Relaxed structures: Co2FeSi

In Co2FeSi, one Co atom in 16 was replaced by Ge or Sb. All runs used one cell of 32 atoms, in which the atoms and the lattice relaxed.

Ge substituting for Co in Co2FeSi (Fm-3m), 1 in 16, spin-polarized, relaxed in r2SCAN:
{"group": "F-43m", "cell": {"a": 11.273}, "sites": [["Co", "4b", 0, 0, 0.5], ["Co", "4c", 0.25, 0.25, 0.25], ["Co", "4d", 0.25, 0.25, 0.75], ["Co", "24f", 0, 0, 0.249], ["Co", "24g", 0.001, 0.25, 0.75], ["Fe", "16e", 0.1236, 0.1236, 0.6236], ["Fe", "16e", 0.1268, 0.1268, 0.1268], ["Ge", "4a", 0, 0, 0], ["Si", "16e", 0.1253, 0.1253, 0.3747], ["Si", "16e", 0.1314, 0.1314, 0.8686]]}

Ge substituting for Co in Co2FeSi (Fm-3m), 1 in 16, spin-polarized, relaxed in PBEsol:
{"group": "F-43m", "cell": {"a": 11.151}, "sites": [["Co", "4b", 0, 0, 0.5], ["Co", "4c", 0.25, 0.25, 0.25], ["Co", "4d", 0.25, 0.25, 0.75], ["Co", "24f", 0, 0, 0.2515], ["Co", "24g", 0.0007, 0.25, 0.75], ["Fe", "16e", 0.1233, 0.1233, 0.6233], ["Fe", "16e", 0.1243, 0.1243, 0.1243], ["Ge", "4a", 0, 0, 0], ["Si", "16e", 0.1261, 0.1261, 0.3739], ["Si", "16e", 0.1317, 0.1317, 0.8683]]}

Ge substituting for Co in Co2FeSi (Fm-3m), 1 in 16, spin-polarized, relaxed in HSE06:
{"group": "F-43m", "cell": {"a": 11.334}, "sites": [["Co", "4b", 0, 0, 0.5], ["Co", "4c", 0.25, 0.25, 0.25], ["Co", "4d", 0.25, 0.25, 0.75], ["Co", "24f", 0, 0, 0.2477], ["Co", "24g", 0.0009, 0.25, 0.75], ["Fe", "16e", 0.1235, 0.1235, 0.6235], ["Fe", "16e", 0.1274, 0.1274, 0.1274], ["Ge", "4a", 0, 0, 0], ["Si", "16e", 0.1249, 0.1249, 0.3751], ["Si", "16e", 0.132, 0.132, 0.868]]}

Sb substituting for Co in Co2FeSi (Fm-3m), 1 in 16, spin-polarized, relaxed in r2SCAN:
{"group": "F-43m", "cell": {"a": 11.357}, "sites": [["Co", "4b", 0, 0, 0.5], ["Co", "4c", 0.25, 0.25, 0.25], ["Co", "4d", 0.25, 0.25, 0.75], ["Co", "24f", 0, 0, 0.2503], ["Co", "24g", 0.0015, 0.25, 0.75], ["Fe", "16e", 0.1228, 0.1228, 0.6228], ["Fe", "16e", 0.13, 0.13, 0.13], ["Sb", "4a", 0, 0, 0], ["Si", "16e", 0.1251, 0.1251, 0.3749], ["Si", "16e", 0.1355, 0.1355, 0.8645]]}

Sb substituting for Co in Co2FeSi (Fm-3m), 1 in 16, spin-polarized, relaxed in PBEsol:
{"group": "F-43m", "cell": {"a": 11.234}, "sites": [["Co", "4b", 0, 0, 0.5], ["Co", "4c", 0.25, 0.25, 0.25], ["Co", "4d", 0.25, 0.25, 0.75], ["Co", "24f", 0, 0, 0.2513], ["Co", "24g", 0.0011, 0.25, 0.75], ["Fe", "16e", 0.1223, 0.1223, 0.6223], ["Fe", "16e", 0.129, 0.129, 0.129], ["Sb", "4a", 0, 0, 0], ["Si", "16e", 0.1251, 0.1251, 0.3749], ["Si", "16e", 0.1363, 0.1363, 0.8637]]}

Sb substituting for Co in Co2FeSi (Fm-3m), 1 in 16, spin-polarized, relaxed in HSE06:
{"group": "F-43m", "cell": {"a": 11.435}, "sites": [["Co", "4b", 0, 0, 0.5], ["Co", "4c", 0.25, 0.25, 0.25], ["Co", "4d", 0.25, 0.25, 0.75], ["Co", "24f", 0, 0, 0.2486], ["Co", "24g", 0.0012, 0.25, 0.75], ["Fe", "16e", 0.1229, 0.1229, 0.6229], ["Fe", "16e", 0.1305, 0.1305, 0.1305], ["Sb", "4a", 0, 0, 0], ["Si", "16e", 0.1246, 0.1246, 0.3754], ["Si", "16e", 0.1361, 0.1361, 0.8639]]}
